Relaxed structures: In2Ga2Se3Te

One point defect at a time was put into In2Ga2Se3Te: Se vacancy (site 2 of 3); Te vacancy; In-on-Te antisite. The perfect cell has 32 atoms. Its lattice was held, and the atoms relaxed.

In2Ga2Se3Te (P3m1), relaxed in PBE+D3(BJ) (GPAW):
{"group": "P3m1", "cell": {"a": 3.967, "c": 16.41}, "sites": [["Ga", "1a", 0, 0, 0.9204], ["Ga", "1c", "2/3", "1/3", 0.4097], ["In", "1a", 0, 0, 0.08], ["In", "1c", "2/3", "1/3", 0.5685], ["Se", "1b", "1/3", "2/3", 0.3428], ["Se", "1c", "2/3", "1/3", 0.1601], ["Se", "1c", "2/3", "1/3", 0.8532], ["Te", "1b", "1/3", "2/3", 0.6653]]}

A neutral Se vacancy (site 2 of 3) in In2Ga2Se3Te (P3m1), 32-atom cell, relaxed in PBE+D3(BJ) (GPAW):
31
Lattice="7.9343 0 0 -3.9671 6.8713 0 0 0 16.4102" pbc="T T T"
Ga 1.984 4.17 1.141
Ga 0.639 6.5 1.139
Ga 3.329 6.5 1.139
Ga 5.951 3.433 1.325
Se 5.951 1.218 2.543
Se -0.065 4.541 2.544
Se 4.033 4.541 2.544
Te 0.021 2.278 5.497
Te 3.947 2.278 5.497
Te -1.983 5.749 5.496
Te 1.984 5.724 5.507
In 1.984 1.144 7.115
In 5.951 1.153 7.068
In -0.009 4.575 7.068
In 3.977 4.575 7.068
Ga 1.984 1.145 9.707
Ga 5.951 1.151 9.675
Ga -0.005 4.578 9.676
Ga 3.972 4.578 9.676
Se -0.004 2.292 10.792
Se 3.972 2.292 10.792
Se -1.983 5.721 10.793
Se 1.984 5.726 10.769
Se 1.984 1.144 13.77
Se 5.951 1.156 13.774
Se -0.011 4.572 13.775
Se 3.979 4.572 13.775
In 0.012 0.005 15.079
In 3.955 0.005 15.079
In 1.984 3.42 15.08
In 5.951 3.433 15.111

A neutral Te vacancy in In2Ga2Se3Te (P3m1), 32-atom cell, relaxed in PBE+D3(BJ) (GPAW):
{"group": "P3m1", "cell": {"a": 7.934, "c": 16.41}, "sites": [["Ga", "1b", "1/3", "2/3", 0.0849], ["Ga", "1c", "2/3", "1/3", 0.5884], ["Ga", "3d", 0.162, 0.324, 0.5863], ["Ga", "3d", 0.3342, 0.1671, 0.0813], ["In", "1b", "1/3", "2/3", 0.9245], ["In", "1c", "2/3", "1/3", 0.4303], ["In", "3d", 0.1407, 0.2815, 0.425], ["In", "3d", 0.3339, 0.1669, 0.9215], ["Se", "1a", 0, 0, 0.6616], ["Se", "1c", "2/3", "1/3", 0.1492], ["Se", "1c", "2/3", "1/3", 0.8407], ["Se", "3d", 0.0022, 0.5011, 0.6519], ["Se", "3d", 0.1647, 0.3294, 0.15], ["Se", "3d", 0.1678, 0.3356, 0.8425], ["Te", "3d", 0.0045, 0.5022, 0.3367]]}

A neutral In-on-Te antisite in In2Ga2Se3Te (P3m1), 32-atom cell, spin-polarized, relaxed in PBE+D3(BJ) (GPAW):
{"group": "P3m1", "cell": {"a": 7.934, "c": 16.41}, "sites": [["Ga", "1b", "1/3", "2/3", 0.0785], ["Ga", "1c", "2/3", "1/3", 0.5927], ["Ga", "3d", 0.1642, 0.3284, 0.5944], ["Ga", "3d", 0.338, 0.169, 0.0792], ["In", "1a", 0, 0, 0.281], ["In", "1b", "1/3", "2/3", 0.9189], ["In", "1c", "2/3", "1/3", 0.4335], ["In", "3d", 0.1435, 0.287, 0.4339], ["In", "3d", 0.3354, 0.1677, 0.9195], ["Se", "1a", 0, 0, 0.666], ["Se", "1c", "2/3", "1/3", 0.1496], ["Se", "1c", "2/3", "1/3", 0.8383], ["Se", "3d", 0.1662, 0.3324, 0.8403], ["Se", "3d", 0.1667, 0.3334, 0.1454], ["Se", "3d", 0.5007, 0.0013, 0.6594], ["Te", "3d", 0.0076, 0.5038, 0.3417]]}
